TiPtO4 (Imm2)

This crystal was derived from SnPtO4 (P2/m) by replacing Sn by Ti, then rearranging the Ti and Pt atoms into a pattern of space group Imm2.

How was it computed?
PBEsol: plane-wave DFT (Quantum ESPRESSO), gave the structure
SevenNet-l3i5: machine-learned potential, relaxed for itself
r2SCAN: meta-GGA DFT (VASP), at the PBEsol geometry

Computing times, on virtual CPUs of a shared Intel Xeon server
Method | k-points | One run
PBEsol (Quantum ESPRESSO) | 5×5×5 | 4.9 min on 16 CPUs
r2SCAN (VASP) | 5×5×5 | not given
MVS (VASP) | 5×5×5 | not given
SevenNet-l3i5 | n/a | 2.2 s on 1 CPU
One run is the wall time to compute the 24-atom cell from scratch, at fixed geometry with those k-points, plus any analysis of its bands, orbitals and charges, which differs between methods.

Spin-orbit coupling is left out of the properties listed below, though the crystal holds Pt.

Where are the atoms?
data_TiPtO4
_symmetry_space_group_name_H-M 'Imm2'
_symmetry_Int_Tables_number 44
_cell_length_a 6.443
_cell_length_b 6.481
_cell_length_c 12.198
_cell_angle_alpha 90
_cell_angle_beta 90
_cell_angle_gamma 90
loop_
_atom_site_label
_atom_site_fract_x
_atom_site_fract_y
_atom_site_fract_z
O1 0.3082 0 0.9997
O2 0.3082 0 0.2495
O3 0.3064 0 0.4964
O4 0.307 0 0.7542
O5 0 0.1951 0.3803
O6 0 0.197 0.6202
O7 0 0.196 0.8725
O8 0 0.1927 0.1256
Ti1 0 0.5 0.3774
Ti2 0.5 0 0.1271
Ti3 0.5 0 0.3757
Pt1 0 0.5 0.1249
Pt2 0 0 0.9979
Pt3 0 0 0.2537
Ti4 0 0 0.5008
Pt4 0 0 0.7461

What does the calculation predict?
Property | PBEsol | SevenNet-l3i5 | r2SCAN
Band gap (eV) | 0.00 | n/a | 0.23
Formation energy (eV/atom) | −1.838 | −1.727 | n/a
Volume per atom (Å³) | 10.61 | 11.14 | n/a
Bulk modulus (GPa) | n/a | 215 | n/a

It has no band gap in PBEsol, and the states at the Fermi level are mainly O p and Pt d. MVS in the program VASP disagrees on the band gap, giving 0.61 eV.

What is known of its stability?
At 0 K, SevenNet-l3i5 finds no imaginary vibration at the zone centre. In PBEsol another ordering, of space group P2/m, lies 10 meV/atom lower.